Relaxed structures from a DFT study of interstitial Ru in Ta3N5 (Cmcm)

They can include metastable forms and reference structures, such as a clean host or a free molecule. Learned potentials proposed many of the starting structures, and made any amorphous part.

A periodic cell (N50RuTa30, charge +1, atomic moments summing to 0.9 μB), relaxed in r2SCAN:
81
Lattice="0 -10.2616 0 0 0 10.2984 -9.6807 -5.1308 0" pbc="T T T"
Ta -7.746 -11.647 0.621
Ta -3.878 -11.631 0.601
Ta -5.759 -6.537 0.581
Ta -1.929 -6.5 0.604
Ta -0.05 -1.396 0.592
N -3.843 -7.135 0.745
N -1.967 -2.005 0.744
N -5.809 -12.22 0.761
N -0.006 -7.089 0.767
N -7.745 -6.768 0.817
N -3.869 -9.785 1.216
N -0.223 -9.785 1.235
N -7.748 -9.714 1.151
N -5.595 -4.664 1.228
N -1.942 -4.653 1.216
Ru -7.749 -4.609 1.25
N -7.754 -12.921 2.466
N -5.82 -7.578 2.545
N -0.002 -2.447 2.549
Ta -7.756 -8.27 2.59
Ta -3.884 -8.259 2.559
Ta -0.072 -8.234 2.597
N -1.978 -7.533 2.583
Ta -5.757 -3.109 2.586
Ta -1.946 -3.126 2.559
N -3.845 -2.401 2.58
N -7.743 -9.802 3.892
N -3.86 -9.784 3.92
N -0.01 -9.787 3.924
N -5.791 -4.66 3.918
N -1.949 -4.65 3.92
N -9.677 -12.22 4.359
N -5.823 -12.225 4.352
N -7.749 -7.135 4.39
N -3.885 -7.107 4.386
N -1.934 -1.976 4.386
Ta -3.864 -11.629 4.521
Ta -5.8 -6.515 4.516
Ta -1.953 -6.495 4.522
Ta -0.013 -1.384 4.517
Ta -7.746 -11.632 4.571
Ta -7.744 -8.867 5.747
Ta -5.8 -3.783 5.75
Ta -3.866 -8.901 5.76
Ta -0.007 -8.914 5.755
Ta -1.939 -3.767 5.761
N -7.741 -13.432 5.896
N -9.679 -8.3 5.899
N -5.804 -8.304 5.895
N -1.927 -8.295 5.903
N -3.876 -3.165 5.905
N -7.747 -10.764 6.351
N -3.872 -10.749 6.368
N -9.672 -5.625 6.36
N -5.824 -5.626 6.354
N -1.944 -5.616 6.368
N -9.668 -12.974 7.728
N -5.809 -12.979 7.725
Ta -7.733 -12.301 7.684
Ta -3.855 -12.283 7.715
N -7.739 -7.854 7.69
N -3.87 -7.833 7.716
Ta -5.789 -7.151 7.708
Ta -1.931 -7.151 7.717
Ta -9.678 -7.148 7.713
N -1.924 -2.702 7.714
N -7.746 -10.771 9.034
N -5.767 -5.617 9.031
N -0.045 -0.482 9.04
N -3.882 -10.749 9.059
N -1.926 -5.615 9.059
N -5.826 -8.28 9.549
N -1.947 -8.291 9.52
N -3.859 -3.163 9.519
N -7.742 -13.436 9.588
Ta -7.75 -8.955 9.579
Ta -0.022 -8.9 9.637
N -9.659 -8.275 9.555
Ta -5.792 -3.775 9.633
Ta -3.871 -8.898 9.673
Ta -1.944 -3.766 9.673

A periodic cell (N50RuTa30, charge +1, atomic moments summing to 0.9 μB), relaxed in r2SCAN:
81
Lattice="0 -10.2616 0 0 0 10.2984 -9.6807 -5.1308 0" pbc="T T T"
Ta -7.74 -11.624 0.611
Ta -3.88 -11.609 0.601
Ta -9.672 -6.48 0.604
Ta -5.812 -6.494 0.612
Ta -1.934 -6.528 0.599
N -3.874 -7.091 0.743
N -0.001 -7.09 0.748
N -1.939 -1.959 0.749
N -5.804 -12.227 0.755
N -7.753 -7.097 0.753
N -7.735 -9.777 1.221
N -3.858 -9.767 1.206
N -0.012 -9.767 1.208
N -5.809 -4.645 1.22
N -1.947 -4.629 1.204
N -1.942 -7.54 2.541
Ta -1.95 -3.093 2.536
N -7.756 -12.691 2.569
Ta -7.752 -8.242 2.564
Ta -3.894 -8.243 2.556
Ta -0.004 -8.244 2.563
N -5.81 -7.56 2.564
Ta -5.828 -3.11 2.566
N -3.872 -2.414 2.583
N -0.014 -2.416 2.577
N -9.635 -14.909 3.888
N -7.764 -9.777 3.911
N -3.923 -9.776 3.884
N -5.806 -4.644 3.911
N -1.927 -4.622 3.887
N -5.823 -12.23 4.368
N -7.734 -7.103 4.368
N -3.858 -7.116 4.399
N -0.024 -7.118 4.402
Ta -1.935 -6.441 4.429
N -1.939 -1.951 4.438
Ta -7.739 -11.628 4.523
Ta -3.891 -11.615 4.486
Ta -9.659 -6.49 4.49
Ta -5.811 -6.493 4.525
Ta -9.636 -14 5.739
Ta -7.75 -8.894 5.748
Ta -3.922 -8.86 5.732
Ta -5.803 -3.76 5.753
Ta -1.935 -3.737 5.769
N -7.716 -13.387 5.893
N -9.672 -8.3 5.918
N -5.838 -8.257 5.899
N -3.873 -3.172 5.912
N -1.937 -8.63 5.972
N -1.942 -5.673 6.295
Ru -1.936 -10.789 6.396
N -7.733 -10.739 6.364
N -4.088 -10.732 6.382
N -9.461 -5.607 6.385
N -5.811 -5.607 6.363
N -1.933 -2.473 7.618
N -5.84 -12.995 7.725
Ta -7.737 -12.265 7.708
Ta -3.927 -12.286 7.739
N -7.706 -7.859 7.735
N -3.862 -7.813 7.695
N -0.001 -7.81 7.691
Ta -9.615 -7.16 7.749
Ta -5.798 -7.134 7.711
Ta -1.924 -7.114 7.733
N -1.93 -5.59 9.043
N -7.738 -10.742 9.068
N -3.892 -10.734 9.069
N -9.67 -5.603 9.07
N -5.825 -5.61 9.068
N -7.751 -13.417 9.535
N -5.8 -8.285 9.538
N -1.933 -8.255 9.533
N -3.865 -3.173 9.506
N -0.008 -3.173 9.513
Ta -9.672 -14.008 9.665
Ta -7.733 -8.895 9.669
Ta -3.884 -8.875 9.659
Ta -5.824 -3.766 9.672
Ta -1.94 -3.757 9.721
